Relaxed structures: PtAuNiGa

In PtAuNiGa, every Au atom was replaced by Co, Cu, Pd or Ir. Each began in the structure of PtAuNiGa, and the atoms and the lattice relaxed within its symmetry.

PtAuNiGa (P4/nmm), unstable to distortion according to a learned potential, relaxed in PBEsol:
{"group": "P4/nmm", "origin": 2, "cell": {"a": 3.934, "c": 7.283}, "sites": [["Au", "2b", 0.25, 0.75, 0.5], ["Ga", "2c", 0.25, 0.25, 0.764], ["Ni", "2c", 0.25, 0.25, 0.2427], ["Pt", "2a", 0.25, 0.75, 0]]}

PtAuNiGa (P4/nmm), unstable to distortion according to a learned potential, relaxed in HISS:
{"group": "P4/nmm", "origin": 2, "cell": {"a": 3.964, "c": 7.197}, "sites": [["Au", "2b", 0.25, 0.75, 0.5], ["Ga", "2c", 0.25, 0.25, 0.7702], ["Ni", "2c", 0.25, 0.25, 0.2469], ["Pt", "2a", 0.25, 0.75, 0]]}

PtAuNiGa (P4/nmm), unstable to distortion according to a learned potential, relaxed in HSE06:
{"group": "P4/nmm", "origin": 2, "cell": {"a": 3.974, "c": 7.244}, "sites": [["Au", "2b", 0.25, 0.75, 0.5], ["Ga", "2c", 0.25, 0.25, 0.7687], ["Ni", "2c", 0.25, 0.25, 0.2458], ["Pt", "2a", 0.25, 0.75, 0]]}

CoPtNiGa (P4/nmm), spin-polarized, relaxed in HISS (doubtful):
{"group": "P4/nmm", "origin": 2, "cell": {"a": 3.987, "c": 6.61}, "sites": [["Co", "2b", 0.25, 0.75, 0.5], ["Ga", "2c", 0.25, 0.25, 0.7468], ["Ni", "2c", 0.25, 0.25, 0.2665], ["Pt", "2a", 0.25, 0.75, 0]]}

CoPtNiGa (P4/nmm), spin-polarized, relaxed in HSE06 (doubtful):
{"group": "P4/nmm", "origin": 2, "cell": {"a": 4.007, "c": 6.509}, "sites": [["Co", "2b", 0.25, 0.75, 0.5], ["Ga", "2c", 0.25, 0.25, 0.7442], ["Ni", "2c", 0.25, 0.25, 0.2704], ["Pt", "2a", 0.25, 0.75, 0]]}

CuPtNiGa (P4/nmm), unstable to distortion according to a learned potential, relaxed in HISS:
{"group": "P4/nmm", "origin": 2, "cell": {"a": 3.919, "c": 6.617}, "sites": [["Cu", "2b", 0.25, 0.75, 0.5], ["Ga", "2c", 0.25, 0.25, 0.7459], ["Ni", "2c", 0.25, 0.25, 0.2727], ["Pt", "2a", 0.25, 0.75, 0]]}

CuPtNiGa (P4/nmm), unstable to distortion according to a learned potential, relaxed in HSE06:
{"group": "P4/nmm", "origin": 2, "cell": {"a": 3.925, "c": 6.679}, "sites": [["Cu", "2b", 0.25, 0.75, 0.5], ["Ga", "2c", 0.25, 0.25, 0.7445], ["Ni", "2c", 0.25, 0.25, 0.2707], ["Pt", "2a", 0.25, 0.75, 0]]}

PdPtNiGa (P4/nmm), unstable to distortion according to a learned potential, relaxed in HISS:
{"group": "P4/nmm", "origin": 2, "cell": {"a": 4.012, "c": 6.658}, "sites": [["Ga", "2c", 0.25, 0.25, 0.7486], ["Ni", "2c", 0.25, 0.25, 0.2499], ["Pd", "2b", 0.25, 0.75, 0.5], ["Pt", "2a", 0.25, 0.75, 0]]}

PdPtNiGa (P4/nmm), unstable to distortion according to a learned potential, relaxed in HSE06:
{"group": "P4/nmm", "origin": 2, "cell": {"a": 4.021, "c": 6.704}, "sites": [["Ga", "2c", 0.25, 0.25, 0.748], ["Ni", "2c", 0.25, 0.25, 0.2498], ["Pd", "2b", 0.25, 0.75, 0.5], ["Pt", "2a", 0.25, 0.75, 0]]}

IrPtNiGa (P4/nmm), spin-polarized, unstable to distortion according to a learned potential, relaxed in HISS (doubtful):
{"group": "P4/nmm", "origin": 2, "cell": {"a": 4.029, "c": 6.692}, "sites": [["Ga", "2c", 0.25, 0.25, 0.7363], ["Ir", "2b", 0.25, 0.75, 0.5], ["Ni", "2c", 0.25, 0.25, 0.2541], ["Pt", "2a", 0.25, 0.75, 0]]}

IrPtNiGa (P4/nmm), spin-polarized, unstable to distortion according to a learned potential, relaxed in HSE06 (doubtful):
{"group": "P4/nmm", "origin": 2, "cell": {"a": 4.007, "c": 6.817}, "sites": [["Ga", "2c", 0.25, 0.25, 0.7386], ["Ir", "2b", 0.25, 0.75, 0.5], ["Ni", "2c", 0.25, 0.25, 0.2543], ["Pt", "2a", 0.25, 0.75, 0]]}

CuPtNiGa (P4/nmm), held on the lattice of PtAuNiGa, relaxed in PBEsol:
{"group": "P4/nmm", "origin": 2, "cell": {"a": 3.934, "c": 7.283}, "sites": [["Cu", "2b", 0.25, 0.75, 0.5], ["Ga", "2c", 0.25, 0.25, 0.7454], ["Ni", "2c", 0.25, 0.25, 0.2566], ["Pt", "2a", 0.25, 0.75, 0]]}

CuPtNiGa (P4/nmm), held on the lattice of PtAuNiGa, relaxed in HISS:
{"group": "P4/nmm", "origin": 2, "cell": {"a": 3.964, "c": 7.199}, "sites": [["Cu", "2b", 0.25, 0.75, 0.5], ["Ga", "2c", 0.25, 0.25, 0.7595], ["Ni", "2c", 0.25, 0.25, 0.2625], ["Pt", "2a", 0.25, 0.75, 0]]}

CuPtNiGa (P4/nmm), held on the lattice of PtAuNiGa, relaxed in HSE06:
{"group": "P4/nmm", "origin": 2, "cell": {"a": 3.974, "c": 7.244}, "sites": [["Cu", "2b", 0.25, 0.75, 0.5], ["Ga", "2c", 0.25, 0.25, 0.7565], ["Ni", "2c", 0.25, 0.25, 0.2597], ["Pt", "2a", 0.25, 0.75, 0]]}
